Computed properties of Ba2VCrO6 (P4/mmm)

Ba2VCrO6 was derived from Ba2MnFeO6 (P4/mmm; itself made from BaFeO3 by substitution) by replacing Fe by Cr, then replacing Mn by V.

Structure relaxed by PBEsol in the program VASP. Also run on that structure: LDA+U (our DFT code; an effective U of 3.7 eV on Cr d and 4.5 eV on Mn d and 5.3 eV on Ni d and 3.1 eV on V d (orthogonalised atomic orbitals)). Relaxed separately: the machine-learned potential CHGNet 0.3.0.

Computing times, on virtual CPUs of a shared Intel Xeon (Granite Rapids) server
Method | k-points | One run
PBEsol (VASP) | 9×9×4 | not given
LDA+U (our DFT code) | 9×9×4 | 2.3 min on 1 CPU
r2SCAN (our DFT code) | 9×9×4 | 97 s on 2 CPUs
CHGNet 0.3.0 | n/a | under 1 s on 1 CPU
One run is the wall time to compute the 10-atom cell from scratch, at fixed geometry with those k-points, plus any analysis of its bands, orbitals and charges, which differs between methods.

A machine-learned potential finds that this structure, once disturbed, distorts and gains at least 39 meV per atom. PBEsol often misses the gap of magnetic compounds like this one. The density of states is a broadened average over interpolated bands, and can be 20% or more from the value at the Fermi level itself. The spins were started parallel, and another order may lie lower.

Property | Method and value
Formation energy (eV/atom) | PBEsol gives −2.607
Spin moment per atom (μB) | PBEsol gives 0.20, LDA+U gives 0.30
Volume per atom (Å³) | PBEsol gives 11.95, CHGNet 0.3.0 gives 12.91
Bulk modulus (GPa) | CHGNet 0.3.0 gives 131
Density of states at E_F (states/eV per atom) | PBEsol gives 0.44, LDA+U gives 0.27

It has no band gap in PBEsol, and the states at the Fermi level are mainly Cr d, V d and O p.

At 0 K, CHGNet 0.3.0 finds it unstable, with imaginary vibration at the zone centre (down to 252i cm⁻¹).

{"space_group": "P4/mmm (No. 123)", "abc_angstrom": [3.918, 3.918, 7.786], "angles": [90, 90, 90], "sites": [["O", "2h", 0.5, 0.5, 0.244], ["O", "2f", 0, 0.5, 0], ["O", "2e", 0, 0.5, 0.5], ["V", "1c", 0.5, 0.5, 0], ["Cr", "1d", 0.5, 0.5, 0.5], ["Ba", "2g", 0, 0, 0.2542]]}